Trigonal Cd2Hg2SSe3 from first principles

The starting structure is that of CdSe (F-43m), with 1/4 of the Se replaced by S and 1/2 of the Cd replaced by Hg in one ordered arrangement.

How was it computed?
Structure relaxed by r2SCAN in the program VASP. Also run on that structure: the hybrid HSE06 (VASP). Relaxed separately: PBEsol (Quantum ESPRESSO) and the machine-learned potential PET-MAD-S 1.6.

Computing times, on virtual CPUs of a shared AMD EPYC server
Method | k-points | One run
r2SCAN (VASP) | 6×6×6 | not given
PBEsol (Quantum ESPRESSO) | 6×6×6 | 3.8 min on 8 CPUs
mBJ (VASP) | 6×6×6 | not given
PBE0 (VASP) | 4×4×4 | not given
HSE06 (VASP) | 4×4×4 | not given
PET-MAD-S 1.6 | n/a | under 1 s on 1 CPU
One run is the wall time to compute the 8-atom cell from scratch, at fixed geometry with those k-points, plus any analysis of its bands, orbitals and charges, which differs between methods. Semilocal runs correct the energies, forces and stresses of HSE06 (VASP) for a coarse k-mesh, and a single run's time leaves them out.

Spin-orbit coupling is left out of the properties listed below, though the crystal holds Hg. The formation energy's elemental references include the S8 molecule. The HSE06 k-mesh is coarse, which can put its gap about 0.1 eV off.

Where are the atoms?
The crystal is trigonal (R3m). Its primitive cell in extended XYZ format, in Å:
8
Lattice="-4.3157 0 0 2.1578 -3.7375 0 2.1578 1.2458 14.0864" pbc="T T T"
S 0 -2.492 6.185
Se 0 0 13.195
Se 2.158 -1.246 9.583
Se 0 0 2.731
Cd -2.158 -1.246 6.919
Cd 0 -2.492 3.631
Hg 0 0 0.054
Hg 0 0 10.526

Hg has 4 Se at 2.66 to 2.68 Å.

What is known of its stability?
At 0 K, PET-MAD-S 1.6 finds no imaginary vibration in a supercell of 32 atoms.

What does the calculation predict?
Band gap (eV): r2SCAN gives 0.00, HSE06 gives 0.49, PBEsol gives 0.00
Formation energy (eV/atom): r2SCAN gives −0.496, PBEsol gives −0.382, PET-MAD-S 1.6 gives −0.518
Volume per atom (Å³): r2SCAN gives 28.40, PBEsol gives 27.70, PET-MAD-S 1.6 gives 28.38
Bulk modulus (GPa): PET-MAD-S 1.6 gives 50

It has no band gap in r2SCAN. PBE0 typically makes a semiconductor's gap 0.5 eV too wide. The hybrid PBE0 in the program VASP disagrees on the band gap, giving 1.09 eV.